Relaxed structures: AgBO2

The crystal structure of AgBO2 was changed from C2/m to C2/c or I-42d. The composition was held, and the atoms and the lattice relaxed within each structure's symmetry.

AgBO2 (C2/m), relaxed in r2SCAN+rVV10 (VASP):
{"group": "C2/m", "cell": {"a": 9.941, "b": 4.035, "c": 5.049, "beta": 108.88}, "sites": [["Ag", "4i", 0.1917, 0, 0.6326], ["B", "4g", 0, 0.2515, 0], ["O", "4i", 0.026, 0, 0.2244], ["O", "4i", 0.1119, 0.5, 0.0199]]}

AgBO2 (C2/m), relaxed in rev-vdW-DF2 (VASP):
{"group": "C2/m", "cell": {"a": 10.098, "b": 4.073, "c": 5.134, "beta": 110.14}, "sites": [["Ag", "4i", 0.1903, 0, 0.6246], ["B", "4g", 0, 0.2514, 0], ["O", "4i", 0.0209, 0, 0.2212], ["O", "4i", 0.112, 0.5, 0.0339]]}

AgBO2 (I-42d), relaxed in r2SCAN+rVV10 (VASP):
{"group": "I-42d", "cell": {"a": 4.665, "c": 6.749}, "sites": [["Ag", "4a", 0, 0, 0], ["B", "4b", 0, 0, 0.5], ["O", "8d", 0.0903, 0.75, 0.625]]}

AgBO2 (I-42d), relaxed in rev-vdW-DF2 (VASP):
{"group": "I-42d", "cell": {"a": 4.678, "c": 6.798}, "sites": [["Ag", "4a", 0, 0, 0], ["B", "4b", 0, 0, 0.5], ["O", "8d", 0.0919, 0.75, 0.625]]}
